Monoclinic CaPb4Se3S2 from first principles

This crystal was modelled from CaPb4S5 (I4/m) by replacing 60% of the S by Se in an ordered pattern.

Our DFT code relaxed the cell in r2SCAN, with our DFT code's soft PAW datasets, plane waves to 500 eV, Gaussian smearing of 0.02 eV. That geometry also served for the hybrid HSE06 (our DFT code). A copy was also relaxed with PBEsol (our DFT code).

Computing times, on virtual CPUs of a shared Intel Xeon server
Method | k-points | One run
r2SCAN (our DFT code) | 5×5×5 | 3.3 min on 2 CPUs
PBEsol (our DFT code) | 5×5×5 | 3 min on 1 CPU
r2SCAN+rVV10+SOC (our DFT code) | 5×5×5 | 3.7 min on 6 CPUs
TASK (GPAW) | 5×5×5 | not given
HISS (our DFT code) | 3×3×3 | 2.9 min on 2 CPUs
HSE06 (our DFT code) | 3×3×3 | 2.5 min on 2 CPUs
One run is the wall time to compute the 10-atom cell from scratch, at fixed geometry with those k-points, plus any analysis of its bands, orbitals and charges, which differs between methods.

Spin-orbit coupling is left out of the properties listed below, though the crystal holds Pb. The formation energy's elemental references include the S8 molecule.

Property | Method and value
Band gap (eV) | r2SCAN gives 1.32, HSE06 gives 1.48, PBEsol gives 0.89
Formation energy (eV/atom) | r2SCAN gives −1.012, PBEsol gives −0.849
Volume per atom (Å³) | r2SCAN gives 27.78, PBEsol gives 26.82
Bulk modulus (GPa) | PBEsol gives 56
Mean electronic permittivity | r2SCAN gives 12.18
Shear modulus (GPa) | PBEsol gives 30

In r2SCAN the gap is nearly direct; the valence edge is mainly Se p and Pb s. TASK in the program GPAW disagrees on the band gap, giving 2.00 eV.

At 0 K, r2SCAN finds a vibration that is very soft or unstable, though PBEsol finds no imaginary vibration at the zone centre. Its r2SCAN energy of mixing from CaPb4S5 and CaPb4Se5 in the I4/m structure is +7 meV/atom.

The crystal is monoclinic, Cm (No. 8), with a = 13.528 Å, b = 6.065 Å, c = 9.572 Å, β = 135.0°. Its sites are S 2a (0.4976, 0, 0.998), 2a (0.9034, 0, 0.193); Se 2a (0.7077, 0, 0.609), 2a (0.2929, 0, 0.390), 2a (0.0952, 0, 0.806); Ca 2a (0.9971, 0, 0.004); Pb 2a (0.4027, 0, 0.195), 2a (0.6044, 0, 0.814), 2a (0.2018, 0, 0.601), 2a (0.7973, 0, 0.390).